Crystal record: NdPt2SiGe (I4mm)

This crystal was built from TbPt2Si2 (I4/mmm) by replacing Tb by Nd, then making a 1 + 1 superlattice of Si and Ge (001) planes.

PBEsol: plane-wave DFT (VASP), gave the structure
MACE-MPA-0: machine-learned potential, relaxed for itself
r2SCAN: meta-GGA DFT (VASP), relaxed for itself

Computing times, on virtual CPUs of a shared Intel Xeon server
Method | k-points | One run
PBEsol (VASP) | 9×9×9 | 92 s on 8 CPUs
r2SCAN (VASP) | 9×9×9 | 4.1 min on 8 CPUs
mBEEF (VASP) | 9×9×9 | 3.8 min on 12 CPUs
MACE-MPA-0 | n/a | under 1 s on 1 CPU
One run is the wall time to compute the 5-atom cell from scratch, at fixed geometry with those k-points, plus any analysis of its bands, orbitals and charges, which differs between methods.

A machine-learned potential finds that this structure, once disturbed, distorts and gains at least 14 meV per atom. PBEsol: Without U the 4f levels lie too near the Fermi level. r2SCAN: Without U the 4f levels lie too near the Fermi level. The density of states is a broadened average over interpolated bands, and can be 20% or more from the value at the Fermi level itself. The spins were started parallel, and another order may lie lower.

The crystal is tetragonal, I4mm (No. 107), with a = 4.175 Å, c = 10.234 Å. Its sites are Ge 2a (0, 0, 0.3867); Si 2a (0, 0, 0.6240); Nd 2a (0, 0, 0.0000); Pt 4b (0, 1/2, 0.2446).

Property | PBEsol | MACE-MPA-0 | r2SCAN
Formation energy (eV/atom) | −0.940 | −0.956 | −0.941
Spin moment per atom (μB) | 0.69 | n/a | 0.71
Volume per atom (Å³) | 17.84 | 18.52 | 18.62
Bulk modulus (GPa) | n/a | 112 | n/a
Density of states within 0.4 eV of E_F (states/eV per atom) | 1.73 | n/a | 1.16

It has no band gap in PBEsol, and the states at the Fermi level are mainly Nd f and Pt d. All-electron LDA in the program FLEUR disagrees on the density of states within 0.4 eV of E_F, giving 2.30 states/eV per atom.

At 0 K, MACE-MPA-0 finds no imaginary vibration in a supercell of 40 atoms.